Relaxed structures: Hf3FeIr2

Biaxial strain was applied to Hf3FeIr2 in the (001) plane. Positive strain is tensile. The atoms and the rest of the lattice relaxed, so that the only stress is the imposed one.

Hf3FeIr2 (P4/mmm), spin-polarized, relaxed in r2SCAN (VASP):
{"group": "P4/mmm", "cell": {"a": 3.224, "c": 9.713}, "sites": [["Fe", "1d", 0.5, 0.5, 0.5], ["Hf", "1a", 0, 0, 0], ["Hf", "2g", 0, 0, 0.3419], ["Ir", "2h", 0.5, 0.5, 0.1663]]}

Hf3FeIr2 (P4/mmm), spin-polarized, relaxed in SOGGA (VASP):
{"group": "P4/mmm", "cell": {"a": 3.236, "c": 9.336}, "sites": [["Fe", "1d", 0.5, 0.5, 0.5], ["Hf", "1a", 0, 0, 0], ["Hf", "2g", 0, 0, 0.34], ["Ir", "2h", 0.5, 0.5, 0.1681]]}

Hf3FeIr2 (P4/mmm), -2.4% biaxial strain in the (001) plane, spin-polarized, relaxed in r2SCAN (VASP):
{"group": "P4/mmm", "cell": {"a": 3.147, "c": 9.954}, "sites": [["Fe", "1d", 0.5, 0.5, 0.5], ["Hf", "1a", 0, 0, 0], ["Hf", "2g", 0, 0, 0.3435], ["Ir", "2h", 0.5, 0.5, 0.1674]]}

Hf3FeIr2 (P4/mmm), -2.4% biaxial strain in the (001) plane, spin-polarized, relaxed in PBEsol (VASP):
{"group": "P4/mmm", "cell": {"a": 3.166, "c": 9.821}, "sites": [["Fe", "1d", 0.5, 0.5, 0.5], ["Hf", "1a", 0, 0, 0], ["Hf", "2g", 0, 0, 0.3445], ["Ir", "2h", 0.5, 0.5, 0.1716]]}

Hf3FeIr2 (P4/mmm), -2.4% biaxial strain in the (001) plane, spin-polarized, relaxed in SOGGA (VASP):
{"group": "P4/mmm", "cell": {"a": 3.159, "c": 9.802}, "sites": [["Fe", "1d", 0.5, 0.5, 0.5], ["Hf", "1a", 0, 0, 0], ["Hf", "2g", 0, 0, 0.3444], ["Ir", "2h", 0.5, 0.5, 0.1716]]}

Hf3FeIr2 (P4/mmm), -1.2% biaxial strain in the (001) plane, spin-polarized, relaxed in r2SCAN (VASP):
{"group": "P4/mmm", "cell": {"a": 3.186, "c": 9.821}, "sites": [["Fe", "1d", 0.5, 0.5, 0.5], ["Hf", "1a", 0, 0, 0], ["Hf", "2g", 0, 0, 0.3424], ["Ir", "2h", 0.5, 0.5, 0.1669]]}

Hf3FeIr2 (P4/mmm), -1.2% biaxial strain in the (001) plane, spin-polarized, relaxed in PBEsol (VASP):
{"group": "P4/mmm", "cell": {"a": 3.204, "c": 9.509}, "sites": [["Fe", "1d", 0.5, 0.5, 0.5], ["Hf", "1a", 0, 0, 0], ["Hf", "2g", 0, 0, 0.3413], ["Ir", "2h", 0.5, 0.5, 0.1686]]}

Hf3FeIr2 (P4/mmm), -1.2% biaxial strain in the (001) plane, spin-polarized, relaxed in SOGGA (VASP):
{"group": "P4/mmm", "cell": {"a": 3.198, "c": 9.486}, "sites": [["Fe", "1d", 0.5, 0.5, 0.5], ["Hf", "1a", 0, 0, 0], ["Hf", "2g", 0, 0, 0.3412], ["Ir", "2h", 0.5, 0.5, 0.1685]]}

Hf3FeIr2 (P4/mmm), +1.2% biaxial strain in the (001) plane, spin-polarized, relaxed in r2SCAN (VASP):
{"group": "P4/mmm", "cell": {"a": 3.263, "c": 9.591}, "sites": [["Fe", "1d", 0.5, 0.5, 0.5], ["Hf", "1a", 0, 0, 0], ["Hf", "2g", 0, 0, 0.341], ["Ir", "2h", 0.5, 0.5, 0.1659]]}

Hf3FeIr2 (P4/mmm), +1.2% biaxial strain in the (001) plane, spin-polarized, relaxed in PBEsol (VASP):
{"group": "P4/mmm", "cell": {"a": 3.282, "c": 9.211}, "sites": [["Fe", "1d", 0.5, 0.5, 0.5], ["Hf", "1a", 0, 0, 0], ["Hf", "2g", 0, 0, 0.3393], ["Ir", "2h", 0.5, 0.5, 0.1683]]}

Hf3FeIr2 (P4/mmm), +1.2% biaxial strain in the (001) plane, spin-polarized, relaxed in SOGGA (VASP):
{"group": "P4/mmm", "cell": {"a": 3.275, "c": 9.19}, "sites": [["Fe", "1d", 0.5, 0.5, 0.5], ["Hf", "1a", 0, 0, 0], ["Hf", "2g", 0, 0, 0.3392], ["Ir", "2h", 0.5, 0.5, 0.1682]]}

Hf3FeIr2 (P4/mmm), +2.4% biaxial strain in the (001) plane, spin-polarized, relaxed in r2SCAN (VASP) (doubtful):
{"group": "P4/mmm", "cell": {"a": 3.302, "c": 9.382}, "sites": [["Fe", "1d", 0.5, 0.5, 0.5], ["Hf", "1a", 0, 0, 0], ["Hf", "2g", 0, 0, 0.3395], ["Ir", "2h", 0.5, 0.5, 0.1662]]}

Hf3FeIr2 (P4/mmm), +2.4% biaxial strain in the (001) plane, spin-polarized, relaxed in PBEsol (VASP):
{"group": "P4/mmm", "cell": {"a": 3.321, "c": 9.129}, "sites": [["Fe", "1d", 0.5, 0.5, 0.5], ["Hf", "1a", 0, 0, 0], ["Hf", "2g", 0, 0, 0.3387], ["Ir", "2h", 0.5, 0.5, 0.1683]]}

Hf3FeIr2 (P4/mmm), +2.4% biaxial strain in the (001) plane, spin-polarized, relaxed in SOGGA (VASP):
{"group": "P4/mmm", "cell": {"a": 3.314, "c": 9.111}, "sites": [["Fe", "1d", 0.5, 0.5, 0.5], ["Hf", "1a", 0, 0, 0], ["Hf", "2g", 0, 0, 0.3386], ["Ir", "2h", 0.5, 0.5, 0.1682]]}

Hf3FeIr2 (P4/mmm), +2.4% biaxial strain in the (001) plane, other dimensions held, spin-polarized, relaxed in r2SCAN (VASP):
{"group": "P4/mmm", "cell": {"a": 3.302, "c": 9.713}, "sites": [["Fe", "1d", 0.5, 0.5, 0.5], ["Hf", "1a", 0, 0, 0], ["Hf", "2g", 0, 0, 0.3403], ["Ir", "2h", 0.5, 0.5, 0.1647]]}

Hf3FeIr2 (P4/mmm), +2.4% biaxial strain in the (001) plane, other dimensions held, spin-polarized, relaxed in PBEsol (VASP):
{"group": "P4/mmm", "cell": {"a": 3.321, "c": 9.357}, "sites": [["Fe", "1d", 0.5, 0.5, 0.5], ["Hf", "1a", 0, 0, 0], ["Hf", "2g", 0, 0, 0.3387], ["Ir", "2h", 0.5, 0.5, 0.1675]]}

Hf3FeIr2 (P4/mmm), +2.4% biaxial strain in the (001) plane, other dimensions held, spin-polarized, relaxed in SOGGA (VASP):
{"group": "P4/mmm", "cell": {"a": 3.314, "c": 9.334}, "sites": [["Fe", "1d", 0.5, 0.5, 0.5], ["Hf", "1a", 0, 0, 0], ["Hf", "2g", 0, 0, 0.3386], ["Ir", "2h", 0.5, 0.5, 0.1674]]}
